Relaxed structures: MoReS3Te

In MoReS3Te, every Mo atom was replaced by Nb or W. Each began in the structure of MoReS3Te, and the atoms and the lattice relaxed within its symmetry.

NbReS3Te (P3m1), relaxed in PBE+D3(BJ) (VASP):
{"group": "P3m1", "cell": {"a": 3.279, "c": 12.086}, "sites": [["Nb", "1b", "1/3", "2/3", 0.7477], ["Re", "1c", "2/3", "1/3", 0.2677], ["S", "1b", "1/3", "2/3", 0.3862], ["S", "1c", "2/3", "1/3", 0.6178], ["S", "1c", "2/3", "1/3", 0.8779], ["Te", "1b", "1/3", "2/3", 0.1027]]}

WReS3Te (P3m1), relaxed in PBE+D3(BJ) (VASP):
{"group": "P3m1", "cell": {"a": 3.176, "c": 12.793}, "sites": [["Re", "1c", "2/3", "1/3", 0.2749], ["S", "1b", "1/3", "2/3", 0.3901], ["S", "1c", "2/3", "1/3", 0.6193], ["S", "1c", "2/3", "1/3", 0.8647], ["Te", "1b", "1/3", "2/3", 0.109], ["W", "1b", "1/3", "2/3", 0.742]]}
